Relaxed structures: LaBiO2Te

One point defect at a time was put into LaBiO2Te: La vacancy; Bi-on-La antisite. The perfect cell has 25 atoms. Its lattice was held, and the atoms relaxed.

LaBiO2Te (I4mm), relaxed in SG4 (VASP):
{"group": "I4mm", "cell": {"a": 4.032, "c": 12.602}, "sites": [["Bi", "2a", 0, 0, 0.309], ["La", "2a", 0, 0, 0.0001], ["O", "4b", 0, 0.5, 0.4017], ["Te", "2a", 0, 0, 0.6548]]}

LaBiO2Te (I4mm), relaxed in r2SCAN+rVV10 (our DFT code):
{"group": "I4mm", "cell": {"a": 4.051, "c": 12.785}, "sites": [["Bi", "2a", 0, 0, 0.3122], ["La", "2a", 0, 0, 0.0011], ["O", "4b", 0, 0.5, 0.4007], ["Te", "2a", 0, 0, 0.6523]]}

A neutral La vacancy in LaBiO2Te (I4mm), 25-atom cell, spin-polarized, relaxed in HSE06 (our DFT code) (doubtful: the cell, or its vacuum, may be too small for this result):
24
Lattice="-2.0256 6.0767 -6.428 6.0767 2.0256 6.428 2.0256 -6.0767 -6.428" pbc="T T T"
O 2.045 -3.984 -7.721
O 1.988 -0.011 -7.742
O 0.035 1.945 -7.732
O 3.969 1.953 -7.741
La 1.944 -2.028 -6.537
La 2.035 2.024 -6.503
Te 3.857 3.943 -4.495
Te 0.188 4.156 -4.495
Te 3.979 -3.449 -4.438
Te 4.118 -0.605 -4.438
Bi 6.074 2.024 -2.372
Bi 6.222 -2.242 -2.275
Bi 1.874 -1.812 -2.275
Bi 1.899 2.008 -2.334
Bi 2.147 6.092 -2.334
O 2.102 0.07 -1.313
O 6.036 0.077 -1.304
O 4.083 2.034 -1.314
O 2.023 4.05 -1.27
O 4.026 6.006 -1.293
O 4.048 -2.027 -1.209
La 4.036 -0.002 -0.075
La 4.127 4.05 -0.109
Te 6.074 2.024 1.998

A neutral La vacancy in LaBiO2Te (I4mm), 25-atom cell, spin-polarized, relaxed in PBEsol (our DFT code) (doubtful):
24
Lattice="-2.0186 6.0557 -6.3314 6.0557 2.0186 6.3314 2.0186 -6.0557 -6.3314" pbc="T T T"
O 1.989 0.004 -7.621
O 3.952 1.944 -7.61
O 0.053 1.97 -7.611
La 1.944 -2.025 -6.456
La 2.05 2.027 -6.37
Te 3.968 -3.472 -4.366
Te 4.1 -0.569 -4.366
Te 4.02 3.974 -4.413
Te 0.012 4.097 -4.413
Bi 6.053 2.017 -2.39
Bi 6.208 -2.197 -2.252
Bi 1.86 -1.843 -2.252
Bi 1.915 1.992 -2.348
Bi 2.117 6.079 -2.348
O 5.997 0.045 -1.279
O 2.098 0.072 -1.279
O 4.061 2.012 -1.289
O 0.048 2.065 -1.254
O 2.016 4.036 -1.274
O 3.984 6.006 -1.254
O 4.034 -2.02 -1.155
La 4.106 4.04 -0.124
La 4 -0.012 -0.038
Te 6.053 2.017 1.966

A neutral La vacancy in LaBiO2Te (I4mm), 25-atom cell, spin-polarized, relaxed in r2SCAN (our DFT code) (doubtful: the cell, or its vacuum, may be too small for this result):
24
Lattice="-2.0353 6.106 -6.4343 6.106 2.0353 6.4343 2.0353 -6.106 -6.4343" pbc="T T T"
O 2.005 -0.008 -7.75
O 0.038 1.956 -7.737
O 3.989 1.957 -7.741
La 1.955 -2.041 -6.546
La 2.048 2.035 -6.499
Te 3.93 3.957 -4.512
Te 0.135 4.181 -4.512
Te 3.996 -3.48 -4.444
Te 4.14 -0.594 -4.444
Bi 6.103 2.034 -2.384
Bi 6.257 -2.253 -2.274
Bi 1.878 -1.821 -2.274
Bi 1.918 2.013 -2.341
Bi 2.147 6.125 -2.341
O 2.111 0.075 -1.307
O 6.062 0.076 -1.303
O 4.096 2.04 -1.316
O 0.029 2.097 -1.29
O 2.033 4.069 -1.282
O 4.036 6.041 -1.29
O 4.068 -2.037 -1.199
La 4.052 -0.003 -0.064
La 4.145 4.073 -0.112
Te 6.103 2.034 2.001

A neutral La vacancy in LaBiO2Te (I4mm), 25-atom cell, spin-polarized, relaxed in r2SCAN+rVV10 (our DFT code) (doubtful: the cell, or its vacuum, may be too small for this result):
24
Lattice="-2.0255 6.0764 -6.3923 6.0764 2.0255 6.3923 2.0255 -6.0764 -6.3923" pbc="T T T"
O 1.994 -0.006 -7.707
O 0.043 1.96 -7.699
O 3.977 1.95 -7.678
La 1.944 -2.032 -6.497
La 2.043 2.021 -6.438
Te 3.938 3.951 -4.481
Te 0.107 4.147 -4.481
Te 3.979 -3.482 -4.416
Te 4.117 -0.572 -4.416
Bi 6.074 2.024 -2.391
Bi 6.222 -2.227 -2.261
Bi 1.874 -1.827 -2.261
Bi 1.911 1.994 -2.333
Bi 2.135 6.104 -2.333
O 2.094 0.072 -1.286
O 6.028 0.062 -1.306
O 4.077 2.028 -1.315
O 0.032 2.076 -1.273
O 2.023 4.049 -1.279
O 4.014 6.023 -1.273
O 4.048 -2.027 -1.19
La 4.127 4.054 -0.105
La 4.028 0.002 -0.046
Te 6.074 2.024 1.978

A neutral Bi-on-La antisite in LaBiO2Te (I4mm), 25-atom cell, relaxed in HSE06 (our DFT code):
{"group": "I4", "cell": {"a": 9.059, "c": 12.856}, "sites": [["Bi", "2a", 0, 0, 0.3129], ["Bi", "2a", 0, 0, 0.9905], ["Bi", "8c", 0.1, 0.3024, 0.8117], ["La", "8c", 0.1021, 0.3003, 0.5005], ["O", "4b", 0, 0.5, 0.4013], ["O", "8c", 0.0963, 0.8052, 0.9014], ["O", "8c", 0.1004, 0.7994, 0.4016], ["Te", "2a", 0, 0, 0.6501], ["Te", "8c", 0.1015, 0.3023, 0.1549]]}

A neutral Bi-on-La antisite in LaBiO2Te (I4mm), 25-atom cell, relaxed in PBEsol (our DFT code):
{"group": "I4", "cell": {"a": 9.027, "c": 12.663}, "sites": [["Bi", "2a", 0, 0, 0.0062], ["Bi", "2a", 0, 0, 0.6906], ["Bi", "8c", 0.1002, 0.6988, 0.1914], ["La", "8c", 0.1014, 0.6996, 0.4996], ["O", "4b", 0, 0.5, 0.0978], ["O", "8c", 0.0974, 0.1959, 0.0983], ["O", "8c", 0.1004, 0.2003, 0.5974], ["Te", "2a", 0, 0, 0.3474], ["Te", "8c", 0.1009, 0.6994, 0.8443]]}

A neutral Bi-on-La antisite in LaBiO2Te (I4mm), 25-atom cell, relaxed in r2SCAN (our DFT code):
{"group": "I4", "cell": {"a": 9.102, "c": 12.869}, "sites": [["Bi", "2a", 0, 0, 0.0099], ["Bi", "2a", 0, 0, 0.6874], ["Bi", "8c", 0.1001, 0.6976, 0.1887], ["La", "8c", 0.1021, 0.6997, 0.4993], ["O", "4b", 0, 0.5, 0.0983], ["O", "8c", 0.0966, 0.1949, 0.0988], ["O", "8c", 0.1003, 0.2006, 0.5982], ["Te", "2a", 0, 0, 0.35], ["Te", "8c", 0.1016, 0.698, 0.8452]]}

A neutral Bi-on-La antisite in LaBiO2Te (I4mm), 25-atom cell, relaxed in SG4 (VASP):
{"group": "I4", "cell": {"a": 9.015, "c": 12.602}, "sites": [["Bi", "2a", 0, 0, 0.0049], ["Bi", "2a", 0, 0, 0.6917], ["Bi", "8c", 0.1001, 0.6992, 0.1921], ["La", "8c", 0.1011, 0.6997, 0.4996], ["O", "4b", 0, 0.5, 0.0978], ["O", "8c", 0.0974, 0.1959, 0.0981], ["O", "8c", 0.1005, 0.2002, 0.5976], ["Te", "2a", 0, 0, 0.3466], ["Te", "8c", 0.1011, 0.6995, 0.844]]}

A neutral Bi-on-La antisite in LaBiO2Te (I4mm), 25-atom cell, relaxed in r2SCAN+rVV10 (our DFT code):
{"group": "I4", "cell": {"a": 9.058, "c": 12.785}, "sites": [["Bi", "2a", 0, 0, 0.0085], ["Bi", "2a", 0, 0, 0.6884], ["Bi", "8c", 0.1003, 0.6979, 0.1894], ["La", "8c", 0.102, 0.6996, 0.4984], ["O", "4b", 0, 0.5, 0.0986], ["O", "8c", 0.0967, 0.1949, 0.0988], ["O", "8c", 0.1004, 0.2005, 0.5984], ["Te", "2a", 0, 0, 0.3494], ["Te", "8c", 0.1014, 0.6983, 0.8452]]}
